Relaxed structures: Zr4CdGa

A uniaxial stress strained Zr4CdGa along [110]. Positive strain is tensile. The atoms and the rest of the lattice relaxed, so that the only stress is the imposed one.

Zr4CdGa (I422), relaxed in r2SCAN+SOC:
{"group": "I422", "cell": {"a": 6.954, "c": 5.309}, "sites": [["Cd", "2a", 0, 0, 0], ["Ga", "2b", 0, 0, 0.5], ["Zr", "8j", 0.1496, 0.3504, 0.75]]}

Zr4CdGa (I422), relaxed in HSEsol+SOC:
{"group": "I422", "cell": {"a": 6.979, "c": 5.137}, "sites": [["Cd", "2a", 0, 0, 0], ["Ga", "2b", 0, 0, 0.5], ["Zr", "8j", 0.1492, 0.3508, 0.75]]}

Zr4CdGa (I422), -2% uniaxial strain along [110], relaxed in r2SCAN:
{"group": "F222", "cell": {"a": 5.436, "b": 9.623, "c": 9.784}, "sites": [["Cd", "4a", 0, 0, 0], ["Ga", "4b", 0, 0, 0.5], ["Zr", "8h", 0.25, 0.25, 0.6008], ["Zr", "8i", 0.25, 0.0992, 0.25]]}

Zr4CdGa (I422), -2% uniaxial strain along [110], relaxed in PBEsol:
{"group": "F222", "cell": {"a": 5.32, "b": 9.561, "c": 9.718}, "sites": [["Cd", "4a", 0, 0, 0], ["Ga", "4b", 0, 0, 0.5], ["Zr", "8h", 0.25, 0.25, 0.6011], ["Zr", "8i", 0.25, 0.0996, 0.25]]}

Zr4CdGa (I422), -2% uniaxial strain along [110], relaxed in r2SCAN+SOC:
{"group": "F222", "cell": {"a": 5.411, "b": 9.639, "c": 9.801}, "sites": [["Cd", "4a", 0, 0, 0], ["Ga", "4b", 0, 0, 0.5], ["Zr", "8h", 0.25, 0.25, 0.6009], ["Zr", "8i", 0.25, 0.0995, 0.25]]}

Zr4CdGa (I422), -2% uniaxial strain along [110], relaxed in HSE06:
{"group": "F222", "cell": {"a": 5.277, "b": 9.75, "c": 9.939}, "sites": [["Cd", "4a", 0, 0, 0], ["Ga", "4b", 0, 0, 0.5], ["Zr", "8h", 0.25, 0.25, 0.6022], ["Zr", "8i", 0.25, 0.1, 0.25]]}

Zr4CdGa (I422), -2% uniaxial strain along [110], relaxed in HSEsol+SOC:
{"group": "F222", "cell": {"a": 5.221, "b": 9.671, "c": 9.848}, "sites": [["Cd", "4a", 0, 0, 0], ["Ga", "4b", 0, 0, 0.5], ["Zr", "8h", 0.25, 0.25, 0.6018], ["Zr", "8i", 0.25, 0.0999, 0.25]]}

Zr4CdGa (I422), -1% uniaxial strain along [110], relaxed in r2SCAN:
{"group": "F222", "cell": {"a": 5.383, "b": 9.721, "c": 9.801}, "sites": [["Cd", "4a", 0, 0, 0], ["Ga", "4b", 0, 0, 0.5], ["Zr", "8h", 0.25, 0.25, 0.6006], ["Zr", "8i", 0.25, 0.0998, 0.25]]}

Zr4CdGa (I422), -1% uniaxial strain along [110], relaxed in PBEsol:
{"group": "F222", "cell": {"a": 5.263, "b": 9.659, "c": 9.742}, "sites": [["Cd", "4a", 0, 0, 0], ["Ga", "4b", 0, 0, 0.5], ["Zr", "8h", 0.25, 0.25, 0.6008], ["Zr", "8i", 0.25, 0.0999, 0.25]]}

Zr4CdGa (I422), -1% uniaxial strain along [110], relaxed in r2SCAN+SOC:
{"group": "F222", "cell": {"a": 5.355, "b": 9.737, "c": 9.822}, "sites": [["Cd", "4a", 0, 0, 0], ["Ga", "4b", 0, 0, 0.5], ["Zr", "8h", 0.25, 0.25, 0.6007], ["Zr", "8i", 0.25, 0.0999, 0.25]]}

Zr4CdGa (I422), -1% uniaxial strain along [110], relaxed in HSE06:
{"group": "F222", "cell": {"a": 5.229, "b": 9.849, "c": 9.957}, "sites": [["Cd", "4a", 0, 0, 0], ["Ga", "4b", 0, 0, 0.5], ["Zr", "8h", 0.25, 0.25, 0.6018], ["Zr", "8i", 0.25, 0.1005, 0.25]]}

Zr4CdGa (I422), -1% uniaxial strain along [110], relaxed in HSEsol+SOC:
{"group": "F222", "cell": {"a": 5.169, "b": 9.77, "c": 9.873}, "sites": [["Cd", "4a", 0, 0, 0], ["Ga", "4b", 0, 0, 0.5], ["Zr", "8h", 0.25, 0.25, 0.6014], ["Zr", "8i", 0.25, 0.1003, 0.25]]}

Zr4CdGa (I422), +1% uniaxial strain along [110], relaxed in r2SCAN:
{"group": "F222", "cell": {"a": 5.288, "b": 9.831, "c": 9.917}, "sites": [["Cd", "4a", 0, 0, 0], ["Ga", "4b", 0, 0, 0.5], ["Zr", "8h", 0.25, 0.25, 0.6009], ["Zr", "8i", 0.25, 0.0999, 0.25]]}

Zr4CdGa (I422), +1% uniaxial strain along [110], relaxed in PBEsol:
{"group": "F222", "cell": {"a": 5.184, "b": 9.754, "c": 9.854}, "sites": [["Cd", "4a", 0, 0, 0], ["Ga", "4b", 0, 0, 0.5], ["Zr", "8h", 0.25, 0.25, 0.6008], ["Zr", "8i", 0.25, 0.0996, 0.25]]}

Zr4CdGa (I422), +1% uniaxial strain along [110], relaxed in r2SCAN+SOC:
{"group": "F222", "cell": {"a": 5.27, "b": 9.841, "c": 9.934}, "sites": [["Cd", "4a", 0, 0, 0], ["Ga", "4b", 0, 0, 0.5], ["Zr", "8h", 0.25, 0.25, 0.6009], ["Zr", "8i", 0.25, 0.0999, 0.25]]}

Zr4CdGa (I422), +1% uniaxial strain along [110], relaxed in HSE06:
{"group": "F222", "cell": {"a": 5.177, "b": 9.937, "c": 10.048}, "sites": [["Cd", "4a", 0, 0, 0], ["Ga", "4b", 0, 0, 0.5], ["Zr", "8h", 0.25, 0.25, 0.6019], ["Zr", "8i", 0.25, 0.1005, 0.25]]}

Zr4CdGa (I422), +1% uniaxial strain along [110], relaxed in HSEsol+SOC:
{"group": "F222", "cell": {"a": 5.114, "b": 9.857, "c": 9.968}, "sites": [["Cd", "4a", 0, 0, 0], ["Ga", "4b", 0, 0, 0.5], ["Zr", "8h", 0.25, 0.25, 0.6015], ["Zr", "8i", 0.25, 0.1001, 0.25]]}

Zr4CdGa (I422), +2% uniaxial strain along [110], relaxed in r2SCAN:
{"group": "F222", "cell": {"a": 5.25, "b": 9.835, "c": 10.015}, "sites": [["Cd", "4a", 0, 0, 0], ["Ga", "4b", 0, 0, 0.5], ["Zr", "8h", 0.25, 0.25, 0.6014], ["Zr", "8i", 0.25, 0.0993, 0.25]]}

Zr4CdGa (I422), +2% uniaxial strain along [110], relaxed in PBEsol:
{"group": "F222", "cell": {"a": 5.157, "b": 9.747, "c": 9.951}, "sites": [["Cd", "4a", 0, 0, 0], ["Ga", "4b", 0, 0, 0.5], ["Zr", "8h", 0.25, 0.25, 0.6014], ["Zr", "8i", 0.25, 0.0989, 0.25]]}

Zr4CdGa (I422), +2% uniaxial strain along [110], relaxed in r2SCAN+SOC:
{"group": "F222", "cell": {"a": 5.235, "b": 9.843, "c": 10.032}, "sites": [["Cd", "4a", 0, 0, 0], ["Ga", "4b", 0, 0, 0.5], ["Zr", "8h", 0.25, 0.25, 0.6015], ["Zr", "8i", 0.25, 0.0994, 0.25]]}

Zr4CdGa (I422), +2% uniaxial strain along [110], relaxed in HSE06:
{"group": "F222", "cell": {"a": 5.155, "b": 9.923, "c": 10.148}, "sites": [["Cd", "4a", 0, 0, 0], ["Ga", "4b", 0, 0, 0.5], ["Zr", "8h", 0.25, 0.25, 0.6026], ["Zr", "8i", 0.25, 0.0998, 0.25]]}

Zr4CdGa (I422), +2% uniaxial strain along [110], relaxed in HSEsol+SOC:
{"group": "F222", "cell": {"a": 5.094, "b": 9.843, "c": 10.066}, "sites": [["Cd", "4a", 0, 0, 0], ["Ga", "4b", 0, 0, 0.5], ["Zr", "8h", 0.25, 0.25, 0.6022], ["Zr", "8i", 0.25, 0.0995, 0.25]]}

Zr4CdGa (I422), +2% uniaxial strain along [110], other dimensions held, relaxed in r2SCAN:
{"group": "F222", "cell": {"a": 5.331, "b": 9.819, "c": 10.015}, "sites": [["Cd", "4a", 0, 0, 0], ["Ga", "4b", 0, 0, 0.5], ["Zr", "8h", 0.25, 0.25, 0.6015], ["Zr", "8i", 0.25, 0.0992, 0.25]]}

Zr4CdGa (I422), +2% uniaxial strain along [110], other dimensions held, relaxed in PBEsol:
{"group": "F222", "cell": {"a": 5.216, "b": 9.756, "c": 9.951}, "sites": [["Cd", "4a", 0, 0, 0], ["Ga", "4b", 0, 0, 0.5], ["Zr", "8h", 0.25, 0.25, 0.6014], ["Zr", "8i", 0.25, 0.0991, 0.25]]}

Zr4CdGa (I422), +2% uniaxial strain along [110], other dimensions held, relaxed in r2SCAN+SOC:
{"group": "F222", "cell": {"a": 5.308, "b": 9.835, "c": 10.032}, "sites": [["Cd", "4a", 0, 0, 0], ["Ga", "4b", 0, 0, 0.5], ["Zr", "8h", 0.25, 0.25, 0.6015], ["Zr", "8i", 0.25, 0.0993, 0.25]]}

Zr4CdGa (I422), +2% uniaxial strain along [110], other dimensions held, relaxed in HSE06:
{"group": "F222", "cell": {"a": 5.202, "b": 9.949, "c": 10.148}, "sites": [["Cd", "4a", 0, 0, 0], ["Ga", "4b", 0, 0, 0.5], ["Zr", "8h", 0.25, 0.25, 0.6026], ["Zr", "8i", 0.25, 0.1001, 0.25]]}

Zr4CdGa (I422), +2% uniaxial strain along [110], other dimensions held, relaxed in HSEsol+SOC:
{"group": "F222", "cell": {"a": 5.138, "b": 9.869, "c": 10.066}, "sites": [["Cd", "4a", 0, 0, 0], ["Ga", "4b", 0, 0, 0.5], ["Zr", "8h", 0.25, 0.25, 0.6022], ["Zr", "8i", 0.25, 0.0998, 0.25]]}
